Trigonal HgWF6 from first principles

This crystal was modelled from HgCrF6 (R-3) by replacing Cr by W.

How was it computed?
We optimised the atoms and lattice with plane-wave r2SCAN in VASP, keeping the symmetry. We then ran the hybrid HSE06 (VASP) and optPBE-vdW (VASP) on the result. For comparison we relaxed it with PBEsol (VASP).

Computing times, on virtual CPUs of a shared AMD EPYC server
Method | k-points | One run
r2SCAN (VASP) | 9×9×9 | not given
r2SCAN (GPAW) | 9×9×9 | 7.9 min on 8 CPUs
PBEsol (VASP) | 9×9×9 | not given
optPBE-vdW (VASP) | 9×9×9 | not given
HSE06 (VASP) | 5×5×5 | not given
One run is the wall time to compute the 8-atom cell from scratch, at fixed geometry with those k-points, plus any analysis of its bands, orbitals and charges, which differs between methods.

An atom moved by 0.8 Å as the cell relaxed, so its bonds may not be those that it was built with. Spin-orbit coupling is left out of the properties listed below, though the crystal holds Hg and W. optPBE-vdW is a nonlocal van der Waals functional whose exchange was fitted to molecular dimers. optPBE-vdW typically makes a semiconductor's gap 1.0 eV too narrow.

Where are the atoms?
The crystal is trigonal (R-3m). Its primitive cell in POSCAR format:
HgWF6
1.0
2.9343 1.6941 5.271
-2.9343 1.6941 5.271
0 -3.3882 5.271
F W Hg
6 1 1
Direct
0.866 0.4185 0.4185
0.134 0.5815 0.5815
0.4185 0.4185 0.866
0.5815 0.5815 0.134
0.4185 0.866 0.4185
0.5815 0.134 0.5815
0.5 0.5 0.5
0 0 0

W has 6 F at 1.86 Å.

What does the calculation predict?
Property | Method and value
Band gap (eV) | r2SCAN gives 1.30, HSE06 gives 1.64, PBEsol gives 1.37, optPBE-vdW gives 1.19
Formation energy (eV/atom) | r2SCAN gives −2.425, PBEsol gives −2.273
Volume per atom (Å³) | r2SCAN gives 19.65, PBEsol gives 21.68
Harmonic-mean hole mass (m_e) | r2SCAN gives 2.03, PBEsol gives 2.35

In r2SCAN the gap is nearly direct; the valence edge is mainly Hg s; the conduction edge is mainly W d and F p. The machine-learned potential MACE-MPA-0 has no result, as it relaxes the crystal to another structure.